Orthorhombic Nb6Mo5Ni from first principles

The starting structure is a calculated one from the Alexandria database (agm006099672).

How was it computed?
Structure relaxed by r2SCAN in our DFT code. Relaxed separately: the hybrid HSE06 (our DFT code) and PBEsol (our DFT code).

Computing times, on virtual CPUs of a shared AMD EPYC server
Method | k-points | One run
r2SCAN (our DFT code) | 7×7×7 | 2 min on 1 CPU
PBEsol (our DFT code) | 7×7×7 | 77 s on 1 CPU
r2SCAN-L (VASP) | 7×7×7 | not given
r2SCAN (our DFT code, second run) | 7×7×7 | 85 s on 1 CPU
HSE06 (our DFT code) | 7×7×7 | 61 s on 16 CPUs
HISS (our DFT code) | 7×7×7 | 54 s on 16 CPUs
One run is the wall time to compute the 12-atom cell from scratch, at fixed geometry with those k-points, plus any analysis of its bands, orbitals and charges, which differs between methods.

The properties listed below are for a state with no moment on Ni. HSE06 tends to make a metal's bands too wide and its moments too large, so a GGA is often nearer to measurement. The density of states is a broadened average over interpolated bands, and can be 20% or more from the value at the Fermi level itself.

Where are the atoms?
The crystal is orthorhombic (Immm). Its primitive cell in POSCAR format:
Nb6Mo5Ni
1.0
-4.5207 0 0
0 6.3952 0
2.2603 -3.1976 -6.7826
Ni Nb Mo
1 6 5
Direct
0.5 0.5 0
0 0.2473 0
0 0.7527 0
0.6669 0.918 0.3338
0.3331 0.082 0.6662
0.6669 0.4158 0.3338
0.3331 0.5842 0.6662
0.5 0 0
0.8328 0.8328 0.6656
0.1672 0.1672 0.3344
0.1624 0.6624 0.3249
0.8376 0.3376 0.6751

What does the calculation predict?
Property | Method and value
Formation energy (eV/atom) | r2SCAN gives −0.106, HSE06 gives −0.110, PBEsol gives −0.102
Volume per atom (Å³) | r2SCAN gives 16.34, HSE06 gives 16.14, PBEsol gives 15.97
Bulk modulus (GPa) | r2SCAN gives 218, PBEsol gives 225
Density of states within 0.4 eV of E_F (states/eV per atom) | r2SCAN gives 0.70, HSE06 gives 0.53, PBEsol gives 0.73
Shear modulus (GPa) | r2SCAN gives 85, PBEsol gives 88

It has no band gap in r2SCAN, and the states at the Fermi level are mainly Nb d and Mo d. It has none in HSE06 or HISS either. The machine-learned potential SevenNet-0 disagrees on the shear modulus, giving 34 GPa.

What is known of its stability?
At 0 K, PBEsol finds no imaginary vibration at the zone centre.